Relaxed structures: PbSiCSn

In PbSiCSn, every Pb atom was replaced by Nb, Hf, Ta or Pt. Each began in the structure of PbSiCSn, and the atoms and the lattice relaxed within its symmetry.

NbSiCSn (P3m1), unstable to distortion according to a learned potential, relaxed in rVV10:
{"group": "P3m1", "cell": {"a": 3.188, "c": 23.517}, "sites": [["C", "1b", "1/3", "2/3", 0.679], ["C", "1c", "2/3", "1/3", 0.2358], ["C", "1c", "2/3", "1/3", 0.5414], ["Nb", "1a", 0, 0, 0.3988], ["Nb", "1a", 0, 0, 0.8676], ["Nb", "1b", "1/3", "2/3", 0.0922], ["Si", "1a", 0, 0, 0.5147], ["Si", "1b", "1/3", "2/3", 0.2067], ["Si", "1c", "2/3", "1/3", 0.315], ["Sn", "1a", 0, 0, 0.9887], ["Sn", "1b", "1/3", "2/3", 0.7699], ["Sn", "1c", "2/3", "1/3", 0.6364]]}

TaSiCSn (P3m1), unstable to distortion according to a learned potential, relaxed in rVV10:
{"group": "P3m1", "cell": {"a": 3.175, "c": 23.522}, "sites": [["C", "1b", "1/3", "2/3", 0.6788], ["C", "1c", "2/3", "1/3", 0.2359], ["C", "1c", "2/3", "1/3", 0.5412], ["Si", "1a", 0, 0, 0.5142], ["Si", "1b", "1/3", "2/3", 0.2066], ["Si", "1c", "2/3", "1/3", 0.3149], ["Sn", "1a", 0, 0, 0.9891], ["Sn", "1b", "1/3", "2/3", 0.7696], ["Sn", "1c", "2/3", "1/3", 0.6359], ["Ta", "1a", 0, 0, 0.3993], ["Ta", "1a", 0, 0, 0.8675], ["Ta", "1b", "1/3", "2/3", 0.0931]]}

PtSiCSn (P3m1), relaxed in rVV10:
{"group": "P3m1", "cell": {"a": 3.296, "c": 21.351}, "sites": [["C", "1b", "1/3", "2/3", 0.6818], ["C", "1c", "2/3", "1/3", 0.2335], ["C", "1c", "2/3", "1/3", 0.534], ["Pt", "1a", 0, 0, 0.3875], ["Pt", "1a", 0, 0, 0.8709], ["Pt", "1b", "1/3", "2/3", 0.0909], ["Si", "1a", 0, 0, 0.5051], ["Si", "1b", "1/3", "2/3", 0.2032], ["Si", "1c", "2/3", "1/3", 0.3211], ["Sn", "1a", 0, 0, 0.9968], ["Sn", "1b", "1/3", "2/3", 0.7826], ["Sn", "1c", "2/3", "1/3", 0.6387]]}

PtSiCSn (P3m1), held on the lattice of PbSiCSn, relaxed in rVV10 (doubtful: a control may not isolate what it is meant to, or may not be quite as described):
{"group": "P3m1", "cell": {"a": 3.307, "c": 27.436}, "sites": [["C", "1b", "1/3", "2/3", 0.609], ["C", "1c", "2/3", "1/3", 0.2591], ["C", "1c", "2/3", "1/3", 0.4927], ["Pt", "1a", 0, 0, 0.379], ["Pt", "1a", 0, 0, 0.9827], ["Pt", "1b", "1/3", "2/3", 0.1487], ["Si", "1a", 0, 0, 0.4709], ["Si", "1b", "1/3", "2/3", 0.236], ["Si", "1c", "2/3", "1/3", 0.3276], ["Sn", "1a", 0, 0, 0.076], ["Sn", "1b", "1/3", "2/3", 0.6895], ["Sn", "1c", "2/3", "1/3", 0.5751]]}
